Relaxed structures: Cr3Ge

In Cr3Ge, one Ge atom in 8 was replaced by Fe or Pb. All runs used one cell of 32 atoms, in which the atoms and the lattice relaxed.

Fe substituting for Ge in Cr3Ge (Pm-3n), 1 in 8, spin-polarized, relaxed in r2SCAN:
{"group": "Im-3", "cell": {"a": 9.086}, "sites": [["Cr", "24g", 0, 0.1241, 0.2478], ["Cr", "24g", 0, 0.3746, 0.249], ["Fe", "2a", 0, 0, 0], ["Ge", "6b", 0, 0, 0.5], ["Ge", "8c", 0.25, 0.25, 0.25]]}

Fe substituting for Ge in Cr3Ge (Pm-3n), 1 in 8, spin-polarized, relaxed in PBEsol:
{"group": "Im-3", "cell": {"a": 9.04}, "sites": [["Cr", "24g", 0, 0.1237, 0.2465], ["Cr", "24g", 0, 0.3748, 0.2488], ["Fe", "2a", 0, 0, 0], ["Ge", "6b", 0, 0, 0.5], ["Ge", "8c", 0.25, 0.25, 0.25]]}

Fe substituting for Ge in Cr3Ge (Pm-3n), 1 in 8, spin-polarized, relaxed in r2SCAN+rVV10:
{"group": "Im-3", "cell": {"a": 9.063}, "sites": [["Cr", "24g", 0, 0.1241, 0.2478], ["Cr", "24g", 0, 0.3746, 0.249], ["Fe", "2a", 0, 0, 0], ["Ge", "6b", 0, 0, 0.5], ["Ge", "8c", 0.25, 0.25, 0.25]]}

Pb substituting for Ge in Cr3Ge (Pm-3n), 1 in 8, relaxed in r2SCAN:
{"group": "Im-3", "cell": {"a": 9.17}, "sites": [["Cr", "24g", 0, 0.1302, 0.2599], ["Cr", "24g", 0, 0.3744, 0.2507], ["Ge", "6b", 0, 0, 0.5], ["Ge", "8c", 0.25, 0.25, 0.25], ["Pb", "2a", 0, 0, 0]]}

Pb substituting for Ge in Cr3Ge (Pm-3n), 1 in 8, relaxed in PBEsol:
{"group": "Im-3", "cell": {"a": 9.132}, "sites": [["Cr", "24g", 0, 0.1303, 0.2597], ["Cr", "24g", 0, 0.3742, 0.2506], ["Ge", "6b", 0, 0, 0.5], ["Ge", "8c", 0.25, 0.25, 0.25], ["Pb", "2a", 0, 0, 0]]}

Pb substituting for Ge in Cr3Ge (Pm-3n), 1 in 8, relaxed in r2SCAN+rVV10:
{"group": "Im-3", "cell": {"a": 9.147}, "sites": [["Cr", "24g", 0, 0.13, 0.2597], ["Cr", "24g", 0, 0.3745, 0.2506], ["Ge", "6b", 0, 0, 0.5], ["Ge", "8c", 0.25, 0.25, 0.25], ["Pb", "2a", 0, 0, 0]]}
